AgPd3AuSn (P1)

AgPd3AuSn was modelled from Au5Sn (R32) by replacing 80% of the Au by Ag in an ordered pattern, then replacing 75% of the Ag by Pd in an ordered pattern.

How was it computed?
We optimised the atoms and lattice with plane-wave r2SCAN. For comparison we relaxed it with PBEsol and the machine-learned potential PET-OMat-S.

Computing times, on virtual CPUs of a shared AMD EPYC server
Method | k-points | One run
r2SCAN | 8×8×8 | 2.6 min on 2 CPUs
PBEsol | 8×8×8 | 2 min on 1 CPU
PET-OMat-S | n/a | under 1 s on 1 CPU
One run is the wall time to compute the 6-atom cell from scratch, at fixed geometry with those k-points, plus any analysis of its bands, orbitals and charges, which differs between methods.

The density of states is a broadened average over interpolated bands, and can be 20% or more from the value at the Fermi level itself.

Where are the atoms?
The crystal is triclinic (P1). Its primitive cell in POSCAR format:
AgPd3AuSn
1.0
-5.616 0.1702 0.058
-3.2796 -2.2739 3.6373
-3.432 2.5949 3.7175
Sn Pd Ag Au
1 3 1 1
Direct
0.4865 0.5075 0.5059
0.1618 0.168 0.1672
0.8282 0.8403 0.834
0.3422 0.9954 0.6656
0.6763 0.3264 0.9996
0.0051 0.6624 0.3276

What does the calculation predict?
Formation energy (eV/atom): r2SCAN gives −0.286, PBEsol gives −0.300, PET-OMat-S gives −0.291
Volume per atom (Å³): r2SCAN gives 16.58, PBEsol gives 16.14, PET-OMat-S gives 17.02
Bulk modulus (GPa): PBEsol gives 163, PET-OMat-S gives 130
Density of states within 0.4 eV of E_F (states/eV per atom): r2SCAN gives 0.35, PBEsol gives 0.38
Shear modulus (GPa): PBEsol gives 41, PET-OMat-S gives 30
Debye temperature from elasticity (K): PBEsol gives 239, PET-OMat-S gives 208

It has no band gap in r2SCAN, and the states at the Fermi level are mainly Pd d and Sn p.

What is known of its stability?
At 0 K, r2SCAN finds no imaginary vibration at the zone centre.